Relaxed structures: MgSnBr6

In MgSnBr6, a fraction x of the Sn atoms was replaced by Mn. Every composition used one cell of 24 atoms with 3 of these sites, and the atoms and the lattice relaxed.

MgSnBr6 (R-3), relaxed in r2SCAN (VASP):
{"group": "R-3", "cell": {"a": 6.642, "c": 18.083}, "sites": [["Br", "18f", 0.0008, 0.3273, 0.5832], ["Mg", "3a", 0, 0, 0], ["Sn", "3b", 0, 0, 0.5]]}

Mg3MnSn2Br18 (P-1), spin-polarized, relaxed in PBEsol (GPAW) (doubtful: it relaxed to a cell whose proportions differ from the given one's by over 8%):
{"group": "P-1", "cell": {"a": 6.987, "b": 9.562, "c": 11.276, "alpha": 113.14, "beta": 105.59, "gamma": 95.64}, "sites": [["Br", "2i", 0.0475, 0.784, 0.1044], ["Br", "2i", 0.0503, 0.8027, 0.7736], ["Br", "2i", 0.0574, 0.8079, 0.4419], ["Br", "2i", 0.2584, 0.5215, 0.2056], ["Br", "2i", 0.2659, 0.5288, 0.902], ["Br", "2i", 0.2818, 0.5264, 0.5553], ["Br", "2i", 0.3859, 0.139, 0.4443], ["Br", "2i", 0.3888, 0.1388, 0.7853], ["Br", "2i", 0.3911, 0.1458, 0.1129], ["Mg", "1a", 0, 0, 0], ["Mg", "2i", 0.3411, 0.3394, 0.6778], ["Mn", "1c", 0, 0.5, 0], ["Sn", "2i", 0.3323, 0.8324, 0.6644]]}

Mg3Mn2SnBr18 (P-1), spin-polarized, relaxed in PBEsol (GPAW) (doubtful: it relaxed to a cell whose proportions differ from the given one's by over 8%):
{"group": "P-1", "cell": {"a": 6.901, "b": 9.444, "c": 11.144, "alpha": 113.2, "beta": 105.54, "gamma": 95.55}, "sites": [["Br", "2i", 0.0335, 0.295, 0.9317], ["Br", "2i", 0.051, 0.2965, 0.2751], ["Br", "2i", 0.0657, 0.3095, 0.6184], ["Br", "2i", 0.2737, 0.0096, 0.0574], ["Br", "2i", 0.2831, 0.0183, 0.3757], ["Br", "2i", 0.2991, 0.0392, 0.733], ["Br", "2i", 0.3876, 0.6448, 0.96], ["Br", "2i", 0.3892, 0.6487, 0.2709], ["Br", "2i", 0.3941, 0.6404, 0.6096], ["Mg", "1b", 0, 0, 0.5], ["Mg", "2i", 0.3302, 0.3282, 0.1569], ["Mn", "2i", 0.3341, 0.8328, 0.1676], ["Sn", "1g", 0, 0.5, 0.5]]}

MgMnBr6 (P-1), spin-polarized, relaxed in r2SCAN (VASP):
{"group": "P-1", "cell": {"a": 6.453, "b": 6.453, "c": 6.914, "alpha": 62.18, "beta": 89.98, "gamma": 60.01}, "sites": [["Br", "2i", 0.1041, 0.1637, 0.2578], ["Br", "2i", 0.2678, 0.1537, 0.7424], ["Br", "2i", 0.4214, 0.4747, 0.2576], ["Mg", "1a", 0, 0, 0], ["Mn", "1f", 0.5, 0, 0.5]]}

MgMnBr6 (P-1), spin-polarized, relaxed in PBEsol (GPAW) (doubtful: it relaxed to a cell whose proportions differ from the given one's by over 8%):
{"group": "P-1", "cell": {"a": 6.35, "b": 6.351, "c": 6.813, "alpha": 62.28, "beta": 62.24, "gamma": 60.03}, "sites": [["Br", "2i", 0.0995, 0.4295, 0.7411], ["Br", "2i", 0.2703, 0.9004, 0.2593], ["Br", "2i", 0.4298, 0.7296, 0.7413], ["Mg", "1a", 0, 0, 0], ["Mn", "1h", 0.5, 0.5, 0.5]]}
